Relaxed structures: Sr2RuSnO6

A uniaxial stress strained Sr2RuSnO6 along [001]. Positive strain is tensile. The atoms and the rest of the lattice relaxed, so that the only stress is the imposed one.

Sr2RuSnO6 (I4/m), -0.5% uniaxial strain along [001], spin-polarized, relaxed in PBEsol:
{"group": "I4/m", "cell": {"a": 5.589, "c": 8.066}, "sites": [["O", "4e", 0, 0, 0.2444], ["O", "8h", 0.1915, 0.6983, 0], ["Ru", "2a", 0, 0, 0], ["Sn", "2b", 0, 0, 0.5], ["Sr", "4d", 0, 0.5, 0.25]]}

Sr2RuSnO6 (I4/m), +0.5% uniaxial strain along [001], spin-polarized, relaxed in PBEsol:
{"group": "I4/m", "cell": {"a": 5.571, "c": 8.147}, "sites": [["O", "4e", 0, 0, 0.2443], ["O", "8h", 0.1898, 0.6969, 0], ["Ru", "2a", 0, 0, 0], ["Sn", "2b", 0, 0, 0.5], ["Sr", "4d", 0, 0.5, 0.25]]}

Sr2RuSnO6 (I4/m), +1% uniaxial strain along [001], spin-polarized, relaxed in PBEsol:
{"group": "I4/m", "cell": {"a": 5.562, "c": 8.188}, "sites": [["O", "4e", 0, 0, 0.2443], ["O", "8h", 0.189, 0.6962, 0], ["Ru", "2a", 0, 0, 0], ["Sn", "2b", 0, 0, 0.5], ["Sr", "4d", 0, 0.5, 0.25]]}

Sr2RuSnO6 (I4/m), +1% uniaxial strain along [001], other dimensions held, spin-polarized, relaxed in PBEsol:
{"group": "I4/m", "cell": {"a": 5.58, "c": 8.188}, "sites": [["O", "4e", 0, 0, 0.2441], ["O", "8h", 0.1895, 0.6966, 0], ["Ru", "2a", 0, 0, 0], ["Sn", "2b", 0, 0, 0.5], ["Sr", "4d", 0, 0.5, 0.25]]}
